Crystal record: ZnBi2SiO6 (R3)

ZnBi2SiO6 was built from ZnBi2SnO6 (R3; itself made from BiFeO3 by substitution) by replacing Sn by Si.

Method
PBEsol: plane-wave DFT (VASP), gave the structure
HSEsol: hybrid DFT (VASP), at the PBEsol geometry
MACE-MPA-0: machine-learned potential, relaxed for itself

Computing times, on virtual CPUs of a shared server
Method | k-points | One run
PBEsol (VASP) | 5×5×5 | 2.1 min on 1 CPU
r2SCAN (VASP) | 5×5×5 | 4.4 min on 2 CPUs
HSEsol (VASP) | 3×3×3 | 3 min on 6 CPUs
MACE-MPA-0 | n/a | under 1 s on 1 CPU
One run is the wall time to compute the 10-atom cell from scratch, at fixed geometry with those k-points, plus any analysis of its bands, orbitals and charges, which differs between methods.

The HSEsol k-mesh misses a band edge, which was reached by a step of 0.77 eV along the PBEsol bands. Spin-orbit coupling is left out of the properties listed below, though the crystal holds Bi. In PBEsol, the valence edge lies off the points of symmetry and was only roughly located, which at times puts the hole mass 10% or more off.

Structure
data_ZnBi2SiO6
_symmetry_space_group_name_H-M 'R3'
_symmetry_Int_Tables_number 146
_cell_length_a 5.445
_cell_length_b 5.445
_cell_length_c 13.353
_cell_angle_alpha 90
_cell_angle_beta 90
_cell_angle_gamma 120
loop_
_atom_site_label
_atom_site_fract_x
_atom_site_fract_y
_atom_site_fract_z
O1 0.3496 0.2309 0.1168
O2 0.1224 0.3731 0.2933
Zn1 0 0 0.2269
Si1 0 0 0.7144
Bi1 0 0 0.4898
Bi2 0 0 0.9924

Properties
Property | Method and value
Band gap (eV) | PBEsol gives 2.87, HSEsol gives 4.08
Formation energy (eV/atom) | PBEsol gives −1.756, MACE-MPA-0 gives −1.790
Volume per atom (Å³) | PBEsol gives 11.43, MACE-MPA-0 gives 11.99
Bulk modulus (GPa) | MACE-MPA-0 gives 94
Harmonic-mean electron mass (m_e) | PBEsol gives 0.576
Harmonic-mean hole mass (m_e) | PBEsol gives 1.33

In PBEsol the gap is indirect; the valence edge is mainly O p; the conduction edge is mainly Bi p and O p.

Stability
At 0 K, PBEsol finds no imaginary vibration at the zone centre.